Relaxed structures: MgMnF4

Films of MgMnF4 with (001) faces were cut to different thicknesses. Each has the bulk's composition, and bare surfaces. Indices refer to the conventional cell of the ordered crystal (C2/c). The in-plane lattice was held at the bulk's, and all atoms relaxed.

MgMnF4 (C2/c), spin-polarized, relaxed in PBEsol:
{"group": "C2/c", "cell": {"a": 6.937, "b": 10.84, "c": 4.969, "beta": 132.75}, "sites": [["F", "8f", 0.1762, 0.2055, 0.676], ["F", "8f", 0.2352, 0.0407, 0.2809], ["Mg", "4e", 0, 0.0877, 0.75], ["Mn", "4e", 0, 0.3483, 0.25]]}

MgMnF4 (C2/c), spin-polarized, relaxed in r2SCAN:
{"group": "C2/c", "cell": {"a": 6.901, "b": 10.798, "c": 4.955, "beta": 132.25}, "sites": [["F", "8f", 0.1721, 0.2057, 0.6716], ["F", "8f", 0.2357, 0.0397, 0.2761], ["Mg", "4e", 0, 0.0874, 0.75], ["Mn", "4e", 0, 0.3497, 0.25]]}

The (001) surface of MgMnF4 (C2/c), 3.6 Å film, spin-polarized, relaxed in HSE06:
12
Lattice="6.4771 -0.0192 0 -2.7309 5.8732 0 0 0 15.3651" pbc="T T F"
F 1.59 2.297 6.704
F -0.978 3.729 6.705
F 3.661 0.971 6.806
F 3.427 5.035 6.807
Mn 1.671 0.076 7.129
Mg 3.544 3.003 7.309
Mg 0.306 3.013 8.056
Mn 4.909 0.067 8.236
F 0.422 0.981 8.558
F 0.189 5.045 8.559
F 4.828 2.287 8.66
F 2.26 3.719 8.661

The (001) surface of MgMnF4 (C2/c), 3.6 Å film, spin-polarized, relaxed in PBEsol:
12
Lattice="6.435 0.0001 0 -2.6958 5.8431 0 0 0 15.3651" pbc="T T F"
F 1.588 2.275 6.712
F -0.963 3.731 6.714
F 3.647 0.957 6.789
F 3.412 5.047 6.79
Mn 1.661 0.081 7.144
Mg 3.529 3.002 7.291
Mg 0.313 3.002 8.074
Mn 4.878 0.081 8.221
F 0.43 0.958 8.575
F 0.196 5.048 8.576
F 4.805 2.274 8.651
F 2.254 3.73 8.653

The (001) surface of MgMnF4 (C2/c), 3.6 Å film, spin-polarized, relaxed in r2SCAN:
12
Lattice="6.407 -0.0032 0 -2.687 5.8163 0 0 0 15.3651" pbc="T T F"
F 1.577 2.283 6.699
F -0.958 3.694 6.7
F 3.639 0.961 6.794
F 3.386 5.011 6.795
Mn 1.653 0.079 7.108
Mg 3.513 2.986 7.286
Mg 0.31 2.988 8.079
Mn 4.856 0.078 8.257
F 0.437 0.963 8.57
F 0.184 5.013 8.571
F 4.78 2.28 8.665
F 2.246 3.691 8.666

The (001) surface of MgMnF4 (C2/c), 5.5 Å film, spin-polarized, relaxed in HSE06:
18
Lattice="6.4771 -0.0192 0 -2.7309 5.8732 0 0 0 17.1895" pbc="T T F"
F -1.607 3.79 6.168
F 1.271 2.919 6.683
F 3.315 1.099 6.85
Mg 3.156 3.171 6.855
Mn -0.96 5.518 6.911
F 3.07 5.207 7.1
F 1.137 0.822 8.428
F 0.293 4.742 8.489
Mn 4.692 0.234 8.595
Mg 0.706 2.785 8.595
F 5.233 2.322 8.701
F 2.669 3.216 8.762
F 3.243 5.478 10.089
Mg 1.382 0.399 10.335
F 3.33 1.122 10.34
Mn 4.003 3.134 10.279
F 0.821 2.216 10.506
F -1.176 4.464 11.022

The (001) surface of MgMnF4 (C2/c), 5.5 Å film, spin-polarized, relaxed in PBEsol:
18
Lattice="6.435 0.0001 0 -2.6958 5.8431 0 0 0 17.1895" pbc="T T F"
F -1.537 3.83 6.198
F 1.278 2.954 6.705
F 3.315 1.116 6.856
Mg 3.175 3.196 6.897
Mn -0.842 5.507 6.902
F 3.002 5.195 7.091
F 1.119 0.814 8.378
F 0.286 4.752 8.548
Mn 4.683 0.234 8.595
F 5.173 2.334 8.642
Mg 0.699 2.783 8.595
F 2.664 3.228 8.812
F 3.213 5.525 10.099
Mg 1.362 0.363 10.293
F 3.309 1.107 10.334
Mn 4.015 3.042 10.287
F 0.787 2.186 10.485
F -1.188 4.376 10.991

The (001) surface of MgMnF4 (C2/c), 5.5 Å film, spin-polarized, relaxed in r2SCAN:
18
Lattice="6.407 -0.0032 0 -2.687 5.8163 0 0 0 17.1895" pbc="T T F"
F -1.556 3.716 6.152
F 1.256 2.938 6.69
F 3.291 1.069 6.882
Mg 3.151 3.122 6.882
Mn -0.967 5.445 6.913
F 3.093 5.164 7.12
F 1.113 0.839 8.411
F 0.253 4.722 8.539
Mn 4.633 0.25 8.595
Mg 0.681 2.778 8.595
F 5.144 2.349 8.651
F 2.623 3.198 8.778
F 3.245 5.402 10.07
Mg 1.404 0.392 10.307
F 3.326 1.125 10.307
Mn 3.976 3.154 10.277
F 0.777 2.19 10.499
F -1.107 4.417 11.038

The (001) surface of MgMnF4 (C2/c), 7.3 Å film, spin-polarized, relaxed in HSE06:
24
Lattice="6.4771 -0.0192 0 -2.7309 5.8732 0 0 0 19.0139" pbc="T T F"
F -1.251 3.738 5.991
F 1.802 2.706 6.636
F 3.59 0.861 6.754
Mg 3.717 2.921 6.971
Mn -0.81 5.439 6.955
F 3.538 4.993 7.155
F 5.449 2.186 8.112
Mn 4.922 0.153 8.225
F 0.609 4.608 8.317
Mg 0.921 2.671 8.358
F 1.314 0.719 8.623
F 2.939 3.029 8.861
F 5.566 0.121 10.152
F 0.715 2.451 10.391
Mg 1.107 0.499 10.656
F -1.312 4.435 10.696
Mn 3.584 2.998 10.789
F 3.056 0.965 10.902
F 2.236 4.031 11.859
Mg 4.788 0.23 12.043
Mn 0.107 3.605 12.059
F 4.916 2.29 12.26
F 0.226 0.464 12.378
F 0.549 5.305 13.023

The (001) surface of MgMnF4 (C2/c), 7.3 Å film, spin-polarized, relaxed in PBEsol:
24
Lattice="6.435 0.0001 0 -2.6958 5.8431 0 0 0 19.0139" pbc="T T F"
F -1.18 3.756 6.026
F 1.807 2.721 6.639
F 3.576 0.865 6.761
Mg 3.722 2.937 6.995
Mn -0.774 5.439 6.968
F 3.523 5.004 7.151
F 5.4 2.198 8.117
Mn 4.886 0.168 8.237
F 0.608 4.617 8.35
Mg 0.916 2.675 8.358
F 1.319 0.725 8.621
F 2.919 3.049 8.879
F 5.541 0.115 10.135
F 0.705 2.439 10.393
Mg 1.108 0.489 10.656
F -1.279 4.39 10.664
Mn 3.574 2.996 10.776
F 3.059 0.966 10.897
F 2.241 4.003 11.863
Mg 4.738 0.227 12.019
Mn 0.103 3.568 12.045
F 4.883 2.3 12.253
F 0.218 0.443 12.375
F 0.508 5.251 12.988

The (001) surface of MgMnF4 (C2/c), 7.3 Å film, spin-polarized, relaxed in r2SCAN:
24
Lattice="6.407 -0.0032 0 -2.687 5.8163 0 0 0 19.0139" pbc="T T F"
F -1.203 3.688 6.04
F 1.739 2.677 6.645
F 3.555 0.876 6.763
Mn -0.811 5.428 6.933
Mg 3.658 2.921 6.992
F 3.469 4.99 7.111
F 5.324 2.204 8.203
Mn 4.838 0.156 8.27
F 0.558 4.596 8.341
Mg 0.869 2.668 8.375
F 1.284 0.724 8.612
F 2.857 3.085 8.858
F 5.564 0.06 10.156
F 0.731 2.423 10.402
Mg 1.145 0.479 10.639
Mn 3.583 2.989 10.743
F -1.231 4.369 10.673
F 3.097 0.941 10.811
F 2.266 3.971 11.903
Mg 4.763 0.224 12.022
Mn 0.138 3.536 12.081
F 4.866 2.269 12.25
F 0.275 0.471 12.369
F 0.53 5.276 12.974
